Relaxed structures: Pb2ZnTe3

In Pb2ZnTe3, every Pb atom was replaced by Cd or Sn. Each began in the structure of Pb2ZnTe3, and the atoms and the lattice relaxed within its symmetry.

Pb2ZnTe3 (P-3m1), unstable to distortion according to a learned potential, relaxed in r2SCAN (VASP):
{"group": "P-3m1", "cell": {"a": 4.406, "c": 11.008}, "sites": [["Pb", "2d", "1/3", "2/3", 0.3209], ["Te", "1b", 0, 0, 0.5], ["Te", "2d", "1/3", "2/3", 0.863], ["Zn", "1a", 0, 0, 0]]}

Pb2ZnTe3 (P-3m1), unstable to distortion according to a learned potential, relaxed in vdW-DF-cx (SIESTA):
{"group": "P-3m1", "cell": {"a": 4.394, "c": 10.966}, "sites": [["Pb", "2d", "1/3", "2/3", 0.3207], ["Te", "1b", 0, 0, 0.5], ["Te", "2d", "1/3", "2/3", 0.8634], ["Zn", "1a", 0, 0, 0]]}

Cd2ZnTe3 (P-3m1), unstable to distortion according to a learned potential, relaxed in PBE (VASP):
{"group": "P-3m1", "cell": {"a": 4.234, "c": 10.491}, "sites": [["Cd", "2d", "1/3", "2/3", 0.3276], ["Te", "1b", 0, 0, 0.5], ["Te", "2d", "1/3", "2/3", 0.8478], ["Zn", "1a", 0, 0, 0]]}

Cd2ZnTe3 (P-3m1), unstable to distortion according to a learned potential, relaxed in vdW-DF-cx (SIESTA):
{"group": "P-3m1", "cell": {"a": 4.194, "c": 10.364}, "sites": [["Cd", "2d", "1/3", "2/3", 0.328], ["Te", "1b", 0, 0, 0.5], ["Te", "2d", "1/3", "2/3", 0.8461], ["Zn", "1a", 0, 0, 0]]}

Sn2ZnTe3 (P-3m1), unstable to distortion according to a learned potential, relaxed in vdW-DF-cx (SIESTA):
{"group": "P-3m1", "cell": {"a": 4.353, "c": 10.667}, "sites": [["Sn", "2d", "1/3", "2/3", 0.3225], ["Te", "1b", 0, 0, 0.5], ["Te", "2d", "1/3", "2/3", 0.8577], ["Zn", "1a", 0, 0, 0]]}

Cd2ZnTe3 (P-3m1), held on the lattice of Pb2ZnTe3, relaxed in PBE (VASP):
{"group": "P-3m1", "cell": {"a": 4.435, "c": 11.045}, "sites": [["Cd", "2d", "1/3", "2/3", 0.3284], ["Te", "1b", 0, 0, 0.5], ["Te", "2d", "1/3", "2/3", 0.847], ["Zn", "1a", 0, 0, 0]]}

Cd2ZnTe3 (P-3m1), held on the lattice of Pb2ZnTe3, relaxed in vdW-DF-cx (SIESTA):
{"group": "P-3m1", "cell": {"a": 4.394, "c": 10.968}, "sites": [["Cd", "2d", "1/3", "2/3", 0.3296], ["Te", "1b", 0, 0, 0.5], ["Te", "2d", "1/3", "2/3", 0.8454], ["Zn", "1a", 0, 0, 0]]}
